Relaxed structures: BP

In a sheet of BP, every B atom was replaced by Al or Ga. Each began in the structure of BP, and the atoms and the in-plane lattice relaxed within its symmetry.

A sheet of AlP, unstable to distortion according to a learned potential, relaxed in PBE (VASP):
2
Lattice="3.9381 0 0 -1.969 3.4105 0 0 0 13" pbc="T T F"
Al 0 0 6.5
P 0 2.274 6.5
